Computed properties of LaInTeSe (Pm)

LaInTeSe was modelled from LaAlTe2 (Pm) by making a 3 + 3 superlattice of Te and Se (010) planes (on the ordered crystal's own axes), then replacing Al by In.

HSE06: hybrid DFT (VASP), gave the structure
r2SCAN: meta-GGA DFT (VASP), relaxed for itself
PET-MAD-S 1.6: machine-learned potential, relaxed for itself

Computing times, on virtual CPUs of a shared AMD EPYC server
Method | k-points | One run
HSE06 (VASP) | 3×2×1 | 6.6 min on 8 CPUs
r2SCAN (VASP) | 7×5×2 | 2.4 min on 16 CPUs
MGGAC (VASP) | 7×5×2 | 2.7 min on 8 CPUs
M06-HF (VASP) | 4×3×1 | 8.7 min on 16 CPUs
PET-MAD-S 1.6 | n/a | under 1 s on 1 CPU
One run is the wall time to compute the 12-atom cell from scratch, at fixed geometry with those k-points, plus any analysis of its bands, orbitals and charges, which differs between methods. Semilocal runs correct the energies, forces and stresses of HSE06 (VASP) for a coarse k-mesh, and a single run's time leaves them out.

Spin-orbit coupling is left out of the properties listed below, though the crystal holds Te. The HSE06 k-mesh is coarse, which can put its gap about 0.1 eV off.

Property | HSE06 | r2SCAN | PET-MAD-S 1.6
Band gap (eV) | 0.52 | 0.47 | n/a
Formation energy (eV/atom) | −1.401 | −1.436 | −1.418
Volume per atom (Å³) | 28.95 | 29.36 | 29.60
Bulk modulus (GPa) | n/a | n/a | 48

In HSE06 the gap is indirect. M06-HF typically makes a semiconductor's gap 4.5 eV too wide. The hybrid M06-HF in the program VASP disagrees on the band gap, giving 4.58 eV. PBEsol in the program VASP disagrees on the band gap, giving 0.06 eV. PBEsol in the program GPAW has no result, as it didn't converge within the allowed steps.

At 0 K, PET-MAD-S 1.6 finds no imaginary vibration in a supercell of 48 atoms.

The crystal is monoclinic (Pm). Its primitive cell in POSCAR format:
LaInTeSe
1.0
0 -1.4837 4.035
0 6.25 0.0553
-13.7316 0 0
In Se Te La
3 3 3 3
Direct
0.7043 0.5885 0.8333
0.7368 0.6134 0.1573
0.7368 0.6134 0.5094
0.286 0.5984 0.9952
0.286 0.5984 0.6715
0.555 0.1374 0.8333
0.2723 0.5827 0.3333
0.5549 0.1357 0.1606
0.5549 0.1357 0.506
0.9974 0.0066 0.9894
0.9898 0.0039 0.3333
0.9974 0.0066 0.6773